Relaxed structures: B3N2P

One point defect at a time was put into B3N2P: B vacancy (next to 3 N); B vacancy (next to 4 N); P vacancy. The perfect cell has 24 atoms. Its lattice was held, and the atoms relaxed.

B3N2P (P3m1), relaxed in r2SCAN (VASP):
{"group": "P3m1", "cell": {"a": 2.786, "c": 6.912}, "sites": [["B", "1a", 0, 0, 0.336], ["B", "1b", "1/3", "2/3", 0.634], ["B", "1c", "2/3", "1/3", 0.0364], ["N", "1a", 0, 0, 0.5613], ["N", "1c", "2/3", "1/3", 0.2639], ["P", "1b", "1/3", "2/3", 0.9184]]}

A neutral B vacancy (next to 3 N) in B3N2P (P3m1), 24-atom cell, relaxed in r2SCAN (VASP):
{"group": "P3m1", "cell": {"a": 5.571, "c": 6.912}, "sites": [["B", "1b", "1/3", "2/3", 0.3423], ["B", "1c", "2/3", "1/3", 0.0443], ["B", "3d", 0.1613, 0.3227, 0.0511], ["B", "3d", 0.3317, 0.1658, 0.3469], ["B", "3d", 0.5074, 0.0149, 0.6229], ["N", "1b", "1/3", "2/3", 0.5595], ["N", "1c", "2/3", "1/3", 0.2552], ["N", "3d", 0.1664, 0.3327, 0.2681], ["N", "3d", 0.3677, 0.1839, 0.5567], ["P", "1a", 0, 0, 0.8907], ["P", "3d", 0.0042, 0.5021, 0.9129]]}

A neutral B vacancy (next to 3 N) in B3N2P (P3m1), 24-atom cell, relaxed in PBEsol (Quantum ESPRESSO):
{"group": "P3m1", "cell": {"a": 5.527, "c": 6.936}, "sites": [["B", "1b", "1/3", "2/3", 0.3412], ["B", "1c", "2/3", "1/3", 0.0464], ["B", "3d", 0.16, 0.32, 0.0529], ["B", "3d", 0.332, 0.166, 0.347], ["B", "3d", 0.5065, 0.013, 0.6218], ["N", "1b", "1/3", "2/3", 0.5595], ["N", "1c", "2/3", "1/3", 0.2571], ["N", "3d", 0.1662, 0.3323, 0.269], ["N", "3d", 0.3654, 0.1827, 0.5575], ["P", "1a", 0, 0, 0.8838], ["P", "3d", 0.0049, 0.5024, 0.9119]]}

A neutral B vacancy (next to 4 N) in B3N2P (P3m1), 24-atom cell, relaxed in r2SCAN (VASP):
{"group": "P3m1", "cell": {"a": 5.571, "c": 6.912}, "sites": [["B", "1b", "1/3", "2/3", 0.0533], ["B", "1c", "2/3", "1/3", 0.6248], ["B", "3d", 0.1612, 0.3223, 0.6253], ["B", "3d", 0.3314, 0.1657, 0.0511], ["B", "3d", 0.5055, 0.011, 0.3343], ["N", "1a", 0, 0, 0.5874], ["N", "1b", "1/3", "2/3", 0.268], ["N", "3d", 0.3735, 0.1868, 0.255], ["N", "3d", 0.5021, 0.0041, 0.5587], ["P", "1c", "2/3", "1/3", 0.9077], ["P", "3d", 0.1717, 0.3433, 0.9166]]}

A neutral B vacancy (next to 4 N) in B3N2P (P3m1), 24-atom cell, relaxed in PBEsol (Quantum ESPRESSO):
{"group": "P3m1", "cell": {"a": 5.527, "c": 6.936}, "sites": [["B", "1b", "1/3", "2/3", 0.0566], ["B", "1c", "2/3", "1/3", 0.6236], ["B", "3d", 0.1618, 0.3237, 0.623], ["B", "3d", 0.3304, 0.1652, 0.0533], ["B", "3d", 0.505, 0.0101, 0.3341], ["N", "1a", 0, 0, 0.5877], ["N", "1b", "1/3", "2/3", 0.2695], ["N", "3d", 0.3714, 0.1857, 0.2563], ["N", "3d", 0.5018, 0.0035, 0.5586], ["P", "1c", "2/3", "1/3", 0.9069], ["P", "3d", 0.172, 0.3441, 0.9146]]}

A neutral P vacancy in B3N2P (P3m1), 24-atom cell, relaxed in r2SCAN (VASP):
{"group": "P3m1", "cell": {"a": 5.571, "c": 6.912}, "sites": [["B", "1a", 0, 0, 0.6041], ["B", "1b", "1/3", "2/3", 0.3326], ["B", "1c", "2/3", "1/3", 0.0392], ["B", "3d", 0.0022, 0.5011, 0.6382], ["B", "3d", 0.1486, 0.2973, 0.036], ["B", "3d", 0.3313, 0.1657, 0.3371], ["N", "1b", "1/3", "2/3", 0.5607], ["N", "1c", "2/3", "1/3", 0.2665], ["N", "3d", 0.1638, 0.3276, 0.2624], ["N", "3d", 0.3286, 0.1643, 0.5648], ["P", "3d", 0.5005, 0.0011, 0.9215]]}

A neutral P vacancy in B3N2P (P3m1), 24-atom cell, relaxed in PBEsol (Quantum ESPRESSO):
{"group": "P3m1", "cell": {"a": 5.527, "c": 6.936}, "sites": [["B", "1a", 0, 0, 0.0415], ["B", "1b", "1/3", "2/3", 0.6052], ["B", "1c", "2/3", "1/3", 0.3309], ["B", "3d", 0.049, 0.5245, 0.0375], ["B", "3d", 0.1675, 0.3351, 0.3375], ["B", "3d", 0.3344, 0.1672, 0.6364], ["N", "1a", 0, 0, 0.2667], ["N", "1c", "2/3", "1/3", 0.5597], ["N", "3d", 0.0063, 0.5032, 0.263], ["N", "3d", 0.1682, 0.3364, 0.5647], ["P", "3d", 0.3334, 0.1667, 0.9208]]}
